Relaxed structures: PbSnSSe

The amount of N in PbSnSSe was varied, by putting it in place of one S atom in cells of 28 and 16 atoms. In each cell the atoms and the lattice relaxed.

N substituting for S in PbSnSSe (R3m), 14.3% N, relaxed in PBE:
{"group": "R3", "cell": {"a": 11.204, "c": 20.99}, "sites": [["N", "3a", 0, 0, 0.3248], ["Pb", "3a", 0, 0, 0.1014], ["Pb", "9b", 0.0443, 0.238, 0.7708], ["Pb", "9b", 0.1431, 0.7125, 0.1104], ["S", "9b", 0.0484, 0.234, 0.0197], ["S", "9b", 0.1373, 0.7068, 0.3546], ["Se", "3a", 0, 0, 0.8572], ["Se", "9b", 0.0479, 0.2372, 0.5263], ["Se", "9b", 0.1372, 0.7128, 0.8556], ["Sn", "3a", 0, 0, 0.6123], ["Sn", "9b", 0.043, 0.1992, 0.2844], ["Sn", "9b", 0.1503, 0.7225, 0.6131]]}

N substituting for S in PbSnSSe (R3m), 25% N, relaxed in PBE:
{"group": "R3m", "cell": {"a": 8.336, "c": 21.407}, "sites": [["N", "3a", 0, 0, 0.9781], ["Pb", "3a", 0, 0, 0.2547], ["Pb", "9b", 0.1883, 0.3765, 0.5979], ["S", "9b", 0.0072, 0.5036, 0.0025], ["Se", "3a", 0, 0, 0.4862], ["Se", "9b", 0.0025, 0.5012, 0.4949], ["Sn", "3a", 0, 0, 0.7493], ["Sn", "9b", 0.1703, 0.3406, 0.0819]]}
